ScGaP2 (R-3m)

ScGaP2 was built from ScGaN2 (R-3m; itself made from ScN by substitution) by replacing N by P.

Method
PBEsol: plane-wave DFT (ABINIT), gave the structure
PET-MAD-S 1.6: machine-learned potential, relaxed for itself
r2SCAN+rVV10: meta-GGA DFT (VASP), at the PBEsol geometry
optB88-vdW: plane-wave DFT (VASP), relaxed for itself

Computing times, on virtual CPUs of a shared server
Method | k-points | One run
PBEsol (ABINIT) | 12×12×12 | 3 min on 16 CPUs
optB88-vdW (VASP) | 12×12×12 | not given
r2SCAN+rVV10 (VASP) | 12×12×12 | not given
PET-MAD-S 1.6 | n/a | under 1 s on 1 CPU
One run is the wall time to compute the 4-atom cell from scratch, at fixed geometry with those k-points, plus any analysis of its bands, orbitals and charges, which differs between methods.

A machine-learned potential finds that this structure, once disturbed, distorts and gains at least 8 meV per atom. The density of states is a broadened average over interpolated bands, and can be 20% or more from the value at the Fermi level itself. The formation energy's elemental references include orthorhombic P. The Fermi velocity is from interpolated bands, which at times puts it 10 to 20% too low.

Structure
The crystal is trigonal (R-3m). Its primitive cell in POSCAR format:
ScGaP2
1.0
1.8242 3.1595 0
-1.8242 3.1595 0
0 -2.1064 6.0767
P Sc Ga
2 1 1
Direct
0.2456 0.2456 0.737
0.7544 0.7544 0.263
0 0 0
0.5 0.5 0.5

Stability
At 0 K, PET-MAD-S 1.6 finds no imaginary vibration in a supercell of 32 atoms.

Properties
Property | PBEsol | PET-MAD-S 1.6 | r2SCAN+rVV10 | optB88-vdW
Formation energy (eV/atom) | n/a | −0.706 | n/a | −0.642
Volume per atom (Å³) | 17.51 | 17.98 | n/a | 18.28
Bulk modulus (GPa) | n/a | 101 | n/a | n/a
Density of states at E_F (states/eV per atom) | 0.30 | n/a | 0.22 | 0.31
Mean Fermi velocity (10⁵ m/s) | 5.1 | n/a | 5.0 | 4.7

It has no band gap in PBEsol, and the states at the Fermi level are mainly Sc d and P p.